Relaxed structures: InAl2N3

A uniaxial stress strained InAl2N3 along [11-20]. Positive strain is tensile. The atoms and the rest of the lattice relaxed, so that the only stress is the imposed one.

InAl2N3 (P3m1), +1% uniaxial strain along [11-20], relaxed in PBE:
{"group": "Cm", "cell": {"a": 5.616, "b": 3.287, "c": 8.072, "beta": 90.37}, "sites": [["Al", "2a", 0.3334, 0, 0.6771], ["Al", "2a", 0.5, 0.5, 0.987], ["In", "2a", 0.1678, 0.5, 0.3307], ["N", "2a", 0.1661, 0.5, 0.0584], ["N", "2a", 0.3331, 0, 0.4454], ["N", "2a", 0.4997, 0.5, 0.7514]]}

InAl2N3 (P3m1), +2% uniaxial strain along [11-20], relaxed in PBE:
{"group": "Cm", "cell": {"a": 5.595, "b": 3.319, "c": 8.06, "beta": 90.76}, "sites": [["Al", "2a", 0.3335, 0, 0.6772], ["Al", "2a", 0.4999, 0.5, 0.9872], ["In", "2a", 0.1688, 0.5, 0.3311], ["N", "2a", 0.1655, 0.5, 0.0583], ["N", "2a", 0.3329, 0, 0.4451], ["N", "2a", 0.4994, 0.5, 0.7512]]}

InAl2N3 (P3m1), +3% uniaxial strain along [11-20], relaxed in PBE:
{"group": "Cm", "cell": {"a": 5.572, "b": 3.352, "c": 8.049, "beta": 91.18}, "sites": [["Al", "2a", 0.3336, 0, 0.6773], ["Al", "2a", 0.4999, 0.5, 0.9873], ["In", "2a", 0.1699, 0.5, 0.3315], ["N", "2a", 0.1649, 0.5, 0.0582], ["N", "2a", 0.3325, 0, 0.4448], ["N", "2a", 0.4991, 0.5, 0.751]]}

InAl2N3 (P3m1), +3% uniaxial strain along [11-20], other dimensions held, relaxed in PBE:
{"group": "Cm", "cell": {"a": 5.637, "b": 3.352, "c": 8.083, "beta": 90.0}, "sites": [["Al", "2a", 0.3338, 0, 0.677], ["Al", "2a", 0.4985, 0.5, 0.9873], ["In", "2a", 0.1713, 0.5, 0.3319], ["N", "2a", 0.1637, 0.5, 0.0583], ["N", "2a", 0.3334, 0, 0.4445], ["N", "2a", 0.4992, 0.5, 0.7509]]}
